Relaxed structures: PbSi2N4

In PbSi2N4, one Pb atom in 4 was replaced by Al, Ga or Sb. All runs used one cell of 28 atoms, in which the atoms and the lattice relaxed.

Al substituting for Pb in PbSi2N4 (I-42d), 1 in 4, spin-polarized, relaxed in PBE (VASP):
{"group": "P-4", "cell": {"a": 6.816, "c": 6.989}, "sites": [["Al", "1a", 0, 0, 0], ["N", "4h", 0.049, 0.7733, 0.8492], ["N", "4h", 0.057, 0.7536, 0.4275], ["N", "4h", 0.2353, 0.457, 0.6741], ["N", "4h", 0.2546, 0.4595, 0.0861], ["Pb", "1d", 0.5, 0.5, 0.5], ["Pb", "2g", 0, 0.5, 0.2577], ["Si", "4h", 0.0868, 0.2473, 0.6371], ["Si", "4h", 0.2449, 0.6089, 0.8808]]}

Ga substituting for Pb in PbSi2N4 (I-42d), 1 in 4, spin-polarized, relaxed in PBE (VASP):
{"group": "P-4", "cell": {"a": 6.827, "c": 7.017}, "sites": [["Ga", "1a", 0, 0, 0], ["N", "4h", 0.0493, 0.7674, 0.8451], ["N", "4h", 0.055, 0.7538, 0.4256], ["N", "4h", 0.2372, 0.4556, 0.673], ["N", "4h", 0.2548, 0.4578, 0.0849], ["Pb", "1d", 0.5, 0.5, 0.5], ["Pb", "2g", 0, 0.5, 0.2556], ["Si", "4h", 0.0881, 0.2475, 0.6348], ["Si", "4h", 0.2457, 0.6058, 0.8795]]}

Sb substituting for Pb in PbSi2N4 (I-42d), 1 in 4, spin-polarized, relaxed in PBE (VASP):
{"group": "P-4", "cell": {"a": 6.919, "c": 7.027}, "sites": [["N", "4h", 0.053, 0.7633, 0.8423], ["N", "4h", 0.0556, 0.758, 0.4225], ["N", "4h", 0.2252, 0.4566, 0.6758], ["N", "4h", 0.2556, 0.4543, 0.0862], ["Pb", "1d", 0.5, 0.5, 0.5], ["Pb", "2g", 0, 0.5, 0.2593], ["Sb", "1a", 0, 0, 0], ["Si", "4h", 0.0897, 0.2513, 0.629], ["Si", "4h", 0.2505, 0.5979, 0.8792]]}
